Relaxed structures: Ta5MoN6

In Ta5MoN6, one N atom in 18 (next to 5 Ta) was replaced by C, P or As. All runs used one cell of 36 atoms, in which the atoms and the lattice relaxed.

Ta5MoN6 (P31m), relaxed in HSE06:
{"group": "P31m", "cell": {"a": 5.173, "c": 5.771}, "sites": [["Mo", "1a", 0, 0, 0.0002], ["N", "3c", 0, 0.3885, 0.9999], ["N", "3c", 0, 0.3925, 0.5], ["Ta", "1a", 0, 0, 0.5001], ["Ta", "2b", "1/3", "2/3", 0.2492], ["Ta", "2b", "1/3", "2/3", 0.7507]]}

C substituting for N (next to 5 Ta) in Ta5MoN6 (P31m), 1 in 18, relaxed in r2SCAN:
36
Lattice="-2.594 -4.513 -5.7876 -2.594 4.513 -5.7876 5.188 0 -5.7877" pbc="T T T"
Ta -0.01 0 -14.469
N 1.583 -2.762 -11.572
N -1.004 -1.756 -11.575
N -3.168 0 -11.582
Mo -0.001 0 -11.572
N 2.017 0 -11.568
N -1.004 1.756 -11.575
N 1.583 2.762 -11.572
Ta 0.005 -3.012 -10.135
Ta -2.598 -1.503 -10.126
Ta 2.592 -1.5 -10.135
Ta -2.598 1.503 -10.126
Ta 2.592 1.5 -10.135
Ta 0.005 3.012 -10.135
N 1.582 -2.734 -8.682
N -1.006 -1.789 -8.681
C -3.137 0 -8.682
Ta -0.028 0 -8.682
N 2.015 0 -8.682
N -1.006 1.789 -8.681
N 1.582 2.734 -8.682
Ta 0.006 -3.01 -7.226
Ta -2.598 -1.502 -7.237
Ta 2.592 -1.499 -7.23
Ta -2.598 1.502 -7.237
Ta 2.592 1.499 -7.23
Ta 0.006 3.01 -7.226
N -1.011 -1.751 -5.791
Mo -0.004 0 -5.789
N 2.015 0 -5.789
N -1.011 1.751 -5.791
N -1.016 -1.748 -2.894
Ta 0.007 0 -2.894
N 2.045 0 -2.893
N -1.016 1.748 -2.894
Mo 0 0 -0.001

C substituting for N (next to 5 Ta) in Ta5MoN6 (P31m), 1 in 18, relaxed in PBEsol:
36
Lattice="-2.5807 -4.4918 -5.7659 -2.5807 4.4918 -5.7659 5.1615 0 -5.7659" pbc="T T T"
Ta -0.008 0 -14.415
N 1.575 -2.75 -11.528
N -0.999 -1.748 -11.532
N -3.15 0 -11.537
Mo -0.001 0 -11.53
N 2.008 0 -11.525
N -0.999 1.748 -11.532
N 1.575 2.75 -11.528
Ta 0.005 -2.999 -10.097
Ta -2.583 -1.498 -10.09
Ta 2.578 -1.493 -10.097
Ta -2.583 1.498 -10.09
Ta 2.578 1.493 -10.097
Ta 0.005 2.999 -10.097
N 1.571 -2.716 -8.649
N -1.006 -1.787 -8.648
C -3.112 0 -8.649
Ta -0.031 0 -8.649
N 2.009 0 -8.65
N -1.006 1.787 -8.648
N 1.571 2.716 -8.649
Ta 0.006 -2.996 -7.199
Ta -2.584 -1.496 -7.208
Ta 2.578 -1.492 -7.203
Ta -2.584 1.496 -7.208
Ta 2.578 1.492 -7.203
Ta 0.006 2.996 -7.199
N -1.006 -1.743 -5.769
Mo -0.004 0 -5.767
N 2.005 0 -5.767
N -1.006 1.743 -5.769
N -1.014 -1.747 -2.883
Ta 0.007 0 -2.883
N 2.04 0 -2.882
N -1.014 1.747 -2.883
Mo 0 0 0

C substituting for N (next to 5 Ta) in Ta5MoN6 (P31m), 1 in 18, relaxed in HSE06:
36
Lattice="-2.5841 -4.4962 -5.7691 -2.5841 4.4962 -5.7691 5.1682 0 -5.7691" pbc="T T T"
Ta -0.009 0 -14.423
N 1.578 -2.754 -11.535
N -0.999 -1.747 -11.538
N -3.158 0 -11.545
Mo -0.001 0 -11.535
N 2.007 0 -11.531
N -0.999 1.747 -11.538
N 1.578 2.754 -11.535
Ta 0.005 -3.001 -10.104
Ta -2.587 -1.498 -10.095
Ta 2.582 -1.494 -10.103
Ta -2.587 1.498 -10.095
Ta 2.582 1.494 -10.103
Ta 0.005 3.001 -10.104
N 1.573 -2.72 -8.654
N -1.005 -1.786 -8.653
C -3.12 0 -8.654
Ta -0.028 0 -8.654
N 2.012 0 -8.654
N -1.005 1.786 -8.653
N 1.573 2.72 -8.654
Ta 0.006 -2.999 -7.202
Ta -2.588 -1.497 -7.212
Ta 2.582 -1.494 -7.206
Ta -2.588 1.497 -7.212
Ta 2.582 1.494 -7.206
Ta 0.006 2.999 -7.202
N -1.006 -1.742 -5.772
Mo -0.003 0 -5.77
N 2.005 0 -5.77
N -1.006 1.742 -5.772
N -1.015 -1.746 -2.885
Ta 0.007 0 -2.885
N 2.041 0 -2.883
N -1.015 1.746 -2.885
Mo 0 0 -0.001

P substituting for N (next to 5 Ta) in Ta5MoN6 (P31m), 1 in 18, relaxed in r2SCAN:
36
Lattice="-2.6262 -4.5527 -5.8339 -2.6262 4.5527 -5.8339 5.2421 0 -5.8293" pbc="T T T"
Ta -0.331 0 -14.582
N -0.988 -1.775 -11.702
Mo -5.242 0 -11.658
N -3.195 0 -11.679
Mo 0.001 0 -11.66
N -0.988 1.775 -11.702
N 1.605 -2.8 -11.64
N 2.036 0 -11.636
N 1.605 2.8 -11.64
Ta -2.564 -1.628 -10.271
Ta -2.564 1.628 -10.271
Ta 0.002 -3.036 -10.224
Ta 2.615 -1.499 -10.197
Ta 2.615 1.499 -10.197
Ta 0.002 3.036 -10.224
N -1.014 -1.808 -8.752
N -1.014 1.808 -8.752
N 1.545 -2.695 -8.746
P -3.317 0 -8.748
Ta -0.025 0 -8.749
N 2.021 0 -8.744
N 1.545 2.695 -8.746
Ta 0 -3.036 -7.289
Ta 2.627 -1.499 -7.286
Ta 2.627 1.499 -7.286
Ta 0 3.036 -7.289
Ta -2.575 -1.628 -7.226
Ta -2.575 1.628 -7.226
N -1.004 -1.755 -5.822
Mo 0.007 0 -5.846
N 2.043 0 -5.844
N -1.004 1.755 -5.822
N -1.015 -1.72 -2.915
Ta 0.028 0 -2.912
N 2.08 0 -2.922
N -1.015 1.72 -2.915

P substituting for N (next to 5 Ta) in Ta5MoN6 (P31m), 1 in 18, relaxed in PBEsol:
36
Lattice="-2.6139 -4.5267 -5.8125 -2.6139 4.5267 -5.8125 5.217 0 -5.8077" pbc="T T T"
Ta -0.347 0 -14.529
N -0.983 -1.765 -11.661
N -0.983 1.765 -11.661
N 1.597 -2.785 -11.595
Mo -5.215 0 -11.613
N -3.178 0 -11.628
Mo 0.002 0 -11.62
N 2.028 0 -11.599
N 1.597 2.785 -11.595
Ta 0.002 -3.018 -10.186
Ta -2.551 -1.618 -10.235
Ta 2.606 -1.492 -10.159
Ta 2.606 1.492 -10.159
Ta -2.551 1.618 -10.235
Ta 0.002 3.018 -10.186
N 1.532 -2.665 -8.714
N -1.017 -1.802 -8.72
P -3.312 0 -8.716
Ta -0.025 0 -8.718
N 2.019 0 -8.713
N -1.017 1.802 -8.72
N 1.532 2.665 -8.714
Ta 0.001 -3.017 -7.261
Ta 2.616 -1.491 -7.259
Ta 2.616 1.491 -7.259
Ta 0.001 3.017 -7.261
Ta -2.563 -1.618 -7.198
Ta -2.563 1.618 -7.198
N -0.999 -1.744 -5.801
Mo 0.009 0 -5.824
N 2.035 0 -5.822
N -0.999 1.744 -5.801
N -1.012 -1.719 -2.904
Ta 0.032 0 -2.901
N 2.082 0 -2.91
N -1.012 1.719 -2.904

P substituting for N (next to 5 Ta) in Ta5MoN6 (P31m), 1 in 18, relaxed in HSE06:
36
Lattice="-2.6173 -4.5345 -5.8158 -2.6173 4.5345 -5.8158 5.2223 0 -5.8102" pbc="T T T"
Ta -0.335 0 -14.536
N -0.985 -1.766 -11.666
N -0.985 1.766 -11.666
N 1.599 -2.791 -11.603
Mo -5.225 0 -11.621
N -3.187 0 -11.64
Mo 0 0 -11.623
N 2.025 0 -11.599
N 1.599 2.791 -11.603
Ta 0.001 -3.024 -10.193
Ta -2.555 -1.619 -10.24
Ta 2.606 -1.496 -10.164
Ta 2.606 1.496 -10.164
Ta -2.555 1.619 -10.24
Ta 0.001 3.024 -10.193
N 1.535 -2.68 -8.718
N -1.015 -1.803 -8.725
P -3.307 0 -8.72
Ta -0.025 0 -8.722
N 2.019 0 -8.717
N -1.015 1.803 -8.725
N 1.535 2.68 -8.718
Ta -0.001 -3.024 -7.266
Ta 2.617 -1.495 -7.262
Ta 2.617 1.495 -7.262
Ta -0.001 3.024 -7.266
Ta -2.566 -1.619 -7.201
Ta -2.566 1.619 -7.201
N -0.999 -1.747 -5.804
Mo 0.007 0 -5.827
N 2.033 0 -5.826
N -0.999 1.747 -5.804
N -1.012 -1.72 -2.906
Ta 0.027 0 -2.903
N 2.075 0 -2.912
N -1.012 1.72 -2.906

As substituting for N (next to 5 Ta) in Ta5MoN6 (P31m), 1 in 18, relaxed in r2SCAN:
36
Lattice="-2.6371 -4.5615 -5.8514 -2.6371 4.5615 -5.8514 5.2572 0 -5.8437" pbc="T T T"
Ta -0.436 0 -14.626
N 1.61 -2.811 -11.664
N -0.988 -1.78 -11.748
Mo -5.257 0 -11.695
N -3.203 0 -11.716
Mo 0.001 0 -11.685
N 2.042 0 -11.658
N -0.988 1.78 -11.748
N 1.61 2.811 -11.664
Ta -0.002 -3.041 -10.258
Ta -2.555 -1.66 -10.322
Ta -2.555 1.66 -10.322
Ta -0.002 3.041 -10.258
Ta 2.623 -1.502 -10.221
Ta 2.623 1.502 -10.221
N 1.532 -2.681 -8.77
N -1.021 -1.811 -8.779
As -3.378 0 -8.776
Ta -0.026 0 -8.777
N 2.023 0 -8.767
N -1.021 1.811 -8.779
N 1.532 2.681 -8.77
Ta -0.004 -3.041 -7.31
Ta 2.636 -1.5 -7.304
Ta 2.636 1.5 -7.304
Ta -0.004 3.041 -7.31
Ta -2.571 -1.658 -7.224
Ta -2.571 1.658 -7.224
Mo 0.01 0 -5.867
N 2.05 0 -5.863
N -1.004 -1.754 -5.836
N -1.004 1.754 -5.836
N -1.015 -1.715 -2.922
Ta 0.034 0 -2.917
N 2.092 0 -2.932
N -1.015 1.715 -2.922

As substituting for N (next to 5 Ta) in Ta5MoN6 (P31m), 1 in 18, relaxed in PBEsol:
36
Lattice="-2.625 -4.5345 -5.8296 -2.625 4.5345 -5.8296 5.2329 0 -5.8219" pbc="T T T"
Ta -0.461 0 -14.572
N -0.983 -1.769 -11.707
Mo -5.231 0 -11.652
N -3.187 0 -11.664
N -0.983 1.769 -11.707
N 1.603 -2.794 -11.618
Mo 0.003 0 -11.642
N 2.035 0 -11.622
N 1.603 2.794 -11.618
Ta -2.542 -1.647 -10.284
Ta -2.542 1.647 -10.284
Ta -0.002 -3.021 -10.22
Ta 2.615 -1.494 -10.183
Ta 2.615 1.494 -10.183
Ta -0.002 3.021 -10.22
N 1.521 -2.646 -8.737
N -1.023 -1.803 -8.745
As -3.383 0 -8.744
Ta -0.024 0 -8.746
N 2.024 0 -8.735
N -1.023 1.803 -8.745
N 1.521 2.646 -8.737
Ta -0.003 -3.02 -7.281
Ta 2.627 -1.491 -7.277
Ta 2.627 1.491 -7.277
Ta -0.003 3.02 -7.281
Ta -2.559 -1.645 -7.197
Ta -2.559 1.645 -7.197
N -0.999 -1.743 -5.814
Mo 0.012 0 -5.843
N 2.043 0 -5.841
N -0.999 1.743 -5.814
N -1.01 -1.715 -2.912
Ta 0.041 0 -2.905
N 2.098 0 -2.919
N -1.01 1.715 -2.912

As substituting for N (next to 5 Ta) in Ta5MoN6 (P31m), 1 in 18, relaxed in HSE06:
36
Lattice="-2.6287 -4.5421 -5.834 -2.6287 4.5421 -5.834 5.2384 0 -5.8254" pbc="T T T"
Ta -0.444 0 -14.58
N -0.985 -1.769 -11.714
Mo -5.239 0 -11.661
N -3.194 0 -11.68
N -0.985 1.769 -11.714
N 1.605 -2.801 -11.628
Mo 0.004 0 -11.649
N 2.034 0 -11.621
N 1.605 2.801 -11.628
Ta -2.547 -1.649 -10.293
Ta -2.547 1.649 -10.293
Ta -0.003 -3.028 -10.228
Ta 2.614 -1.499 -10.191
Ta 2.614 1.499 -10.191
Ta -0.003 3.028 -10.228
N -1.023 -1.804 -8.753
Ta -0.024 0 -8.75
N -1.023 1.804 -8.753
N 1.522 -2.665 -8.743
As -3.373 0 -8.75
N 2.022 0 -8.741
N 1.522 2.665 -8.743
Ta -0.006 -3.027 -7.288
Ta 2.628 -1.495 -7.281
Ta 2.628 1.495 -7.281
Ta -0.006 3.027 -7.288
Ta -2.563 -1.647 -7.2
Ta -2.563 1.647 -7.2
N -1 -1.745 -5.819
Mo 0.01 0 -5.848
N 2.042 0 -5.845
N -1 1.745 -5.819
N -1.011 -1.715 -2.913
Ta 0.034 0 -2.908
N 2.087 0 -2.923
N -1.011 1.715 -2.913
